Crystal record: Mn2AlB (Pmn21)

This crystal was modelled from Mn2GaB (Pmn21; itself made from TiB by substitution) by replacing Ga by Al.

PBEsol: plane-wave DFT (VASP), gave the structure
MACE-MPA-0: machine-learned potential, relaxed for itself

Computing times, on virtual CPUs of a shared AMD EPYC server
Method | k-points | One run
PBEsol (VASP) | 14×6×9 | 4.5 min on 6 CPUs
MACE-MPA-0 | n/a | under 1 s on 1 CPU
One run is the wall time to compute the 8-atom cell from scratch, at fixed geometry with those k-points, plus any analysis of its bands, orbitals and charges, which differs between methods.

The formation energy's elemental references include antiferromagnetic fcc Mn. The density of states is a broadened average over interpolated bands, and can be 20% or more from the value at the Fermi level itself. Bulk Mn2AlB was computed with parallel spins. At its relaxed geometry under PBEsol, one antiparallel start ends about 65 meV per magnetic atom higher, and no other order was tried.

Property | PBEsol | MACE-MPA-0
Formation energy (eV/atom) | −0.110 | −0.158
Spin moment per atom (μB) | 0.85 | n/a
Volume per atom (Å³) | 10.79 | 10.92
Density of states at E_F (states/eV per atom) | 0.78 | n/a

It has no band gap in PBEsol, and the states at the Fermi level are mainly Mn d. Local-orbital PBEsol in the program CP2K disagrees on the density of states at E_F, giving 0.58 states/eV per atom.

At 0 K, MACE-MPA-0 finds almost no stiffness against one strain.

data_Mn2AlB
_symmetry_space_group_name_H-M 'Pmn21'
_symmetry_Int_Tables_number 31
_cell_length_a 2.803
_cell_length_b 6.492
_cell_length_c 4.745
_cell_angle_alpha 90
_cell_angle_beta 90
_cell_angle_gamma 90
loop_
_atom_site_label
_atom_site_fract_x
_atom_site_fract_y
_atom_site_fract_z
B1 0 0.6738 0.695
Mn1 0 0.1308 0.3555
Mn2 0 0.5367 0.097
Al1 0 0.1972 0.8526